Hexagonal Sr2Zn2GeSn from first principles

This crystal was derived from Ba2Zn2GeSn (P-6m2) by replacing Ba by Sr.

We optimised the atoms and lattice with plane-wave r2SCAN in our DFT code, keeping the symmetry. For comparison we relaxed it with PBEsol (our DFT code).

Computing times, on virtual CPUs of a shared AMD EPYC server
Method | k-points | One run
r2SCAN (our DFT code) | 9×9×4 | 56 s on 1 CPU
PBEsol (our DFT code) | 9×9×4 | 35 s on 1 CPU
v2-sregTM (VASP) | 9×9×4 | not given
MS2 (VASP) | 9×9×4 | not given
HSE06 (our DFT code) | 7×7×3 | 95 s on 2 CPUs
HISS (our DFT code) | 7×7×3 | 97 s on 2 CPUs
One run is the wall time to compute the 6-atom cell from scratch, at fixed geometry with those k-points, plus any analysis of its bands, orbitals and charges, which differs between methods.

The plasma energy is the unscreened one, from the bands' slopes on the Fermi surface, which was sampled on a fine grid of its own, and not on the k-mesh. It is not the plasmon's energy, which is shifted by transitions between bands. Among metals that have been measured, Drude fits to optical data mostly come within 10% of such values for simple and noble metals. They are up to about 40% lower for transition metals and their compounds, and lower still for strongly correlated ones. The mean over directions is a root mean square. The product ρλ of resistivity and mean free path follows from the Fermi surface alone, which was sampled on a fine grid of its own, and not on the k-mesh. It assumes one mean free path λ for all electrons, and gives neither ρ nor λ by itself. The smaller it is, the less resistivity a thin film's or wire's surfaces add. As a guide to real films it is rough: among metals that have been measured, fits to resistivity against thickness match it for some, and are larger for most, at times tenfold. The mean over directions is a harmonic one.

The crystal is hexagonal (P-6m2). Its primitive cell in JSON:
{"lattice_angstrom": [[4.4806, 0.0, 0.0], [-2.2403, 3.8803, 0.0], [0.0, 0.0, 9.1131]], "species": ["Zn", "Zn", "Ge", "Sn", "Sr", "Sr"], "fractional": [[0.3333, 0.6667, 0.0], [0.6667, 0.3333, 0.5], [0.6667, 0.3333, 0.0], [0.3333, 0.6667, 0.5], [0.0, 0.0, 0.2418], [0.0, 0.0, 0.7582]]}

At 0 K, r2SCAN finds no imaginary vibration in a supercell of 108 atoms.

Formation energy (eV/atom): r2SCAN gives −0.606, PBEsol gives −0.529
Volume per atom (Å³): r2SCAN gives 26.41, PBEsol gives 25.54
Drude plasma energy (mean over directions), in eV: PBEsol gives 1.81
Resistivity times mean free path, ρλ (mean over directions), in 10⁻¹⁶ Ω m²: PBEsol gives 57.7

It has no band gap in r2SCAN. It has none in HSE06 or HISS either.